Relaxed structures: GaN

One point defect at a time was put into GaN: N interstitial; Ga interstitial; H interstitial. The perfect cell has 36 atoms. Its lattice was held, and the atoms relaxed.

A neutral N interstitial in GaN (P63mc), 36-atom cell, spin-polarized, relaxed in PBEsol (VASP):
37
Lattice="0 5.5105 5.1836 -4.7722 2.7552 -5.1836 -4.7722 -2.7552 5.1836" pbc="T T T"
N -6.308 1.86 -3.264
N -4.749 4.606 -3.312
N -3.264 1.833 -3.247
N -4.756 0.918 -0.67
N -1.615 0.904 -0.665
N -3.19 3.664 -0.673
N -4.784 6.426 -0.673
N -6.368 3.671 -0.649
N -7.854 0.877 -0.538
Ga -6.306 1.836 0.035
Ga -3.177 1.838 -0.017
Ga -4.772 4.592 -0.031
N -3.134 1.872 1.92
N -1.635 4.523 1.936
N -4.791 4.581 1.935
N -6.323 1.815 1.966
N -7.953 4.638 1.966
Ga -6.398 3.653 2.546
N -4.432 -0.722 2.616
Ga -7.961 0.916 2.551
Ga -1.552 0.941 2.563
Ga -3.193 3.662 2.57
Ga -4.788 6.425 2.57
Ga -4.692 1.135 2.727
N -6.432 3.634 4.457
N -3.173 3.688 4.514
N -4.758 1.025 4.646
Ga -4.745 -0.903 5.007
Ga -4.826 4.561 4.986
Ga -6.395 1.846 5.187
Ga -3.154 1.886 5.219
Ga -7.962 4.56 5.187
Ga -1.587 4.595 5.166
N -5.221 4.333 6.805
Ga -4.778 0.914 7.734
Ga -6.593 3.541 7.791
Ga -2.954 3.635 7.911

A neutral Ga interstitial in GaN (P63mc), 36-atom cell, relaxed in PBEsol (VASP):
37
Lattice="0 5.5105 5.1836 -4.7722 2.7552 -5.1836 -4.7722 -2.7552 5.1836" pbc="T T T"
N -4.721 4.563 -3.254
N -6.366 1.813 -3.211
N -4.689 1.038 -0.87
N -6.362 3.701 -0.659
N -4.795 6.414 -0.659
N -7.856 0.862 -0.562
N -3.142 3.651 -0.617
N -1.632 0.852 -0.41
Ga -6.286 1.862 -0.12
Ga -3.206 1.825 0.033
Ga -4.745 4.576 -0.038
Ga -5.879 -0.28 1.342
N -7.782 -0.942 1.911
N -6.256 1.7 1.911
N -4.736 4.571 1.914
N -3.147 1.819 1.969
N -7.935 4.607 1.973
N -1.558 4.571 1.969
Ga -6.357 3.611 2.432
Ga -4.715 6.455 2.432
Ga -3.136 3.648 2.54
Ga -7.961 0.922 2.635
Ga -1.538 0.911 2.561
N -4.784 -0.912 2.785
Ga -4.602 1.069 2.91
N -6.425 3.542 4.314
N -3.155 3.658 4.486
Ga -4.788 4.601 4.703
N -4.735 0.987 4.773
Ga -4.724 -0.946 5.103
Ga -7.937 4.513 5.063
Ga -6.365 1.864 5.217
Ga -3.133 1.889 5.249
Ga -1.612 4.524 5.249
Ga -4.74 0.877 7.745
Ga -3.136 3.647 7.861
Ga -6.408 3.451 8.094

A neutral H interstitial in GaN (P63mc), 36-atom cell, relaxed in PBEsol (VASP):
{"group": "R3m", "cell": {"a": 9.544, "c": 15.551}, "sites": [["Ga", "3a", 0, 0, 0.2222], ["Ga", "3a", 0, 0, 0.5265], ["Ga", "3a", 0, 0, 0.891], ["Ga", "9b", 0.2184, 0.4367, 0.3957], ["Ga", "9b", 0.2193, 0.4386, 0.0509], ["Ga", "9b", 0.222, 0.4439, 0.7239], ["Ga", "18c", 0.0023, 0.3348, 0.2234], ["H", "3a", 0, 0, 0.6409], ["N", "3a", 0, 0, 0.0166], ["N", "3a", 0, 0, 0.3491], ["N", "3a", 0, 0, 0.7082], ["N", "9b", 0.2188, 0.4376, 0.1759], ["N", "9b", 0.221, 0.442, 0.5194], ["N", "9b", 0.2217, 0.4434, 0.8497], ["N", "18c", 0.0003, 0.3305, 0.6815]]}
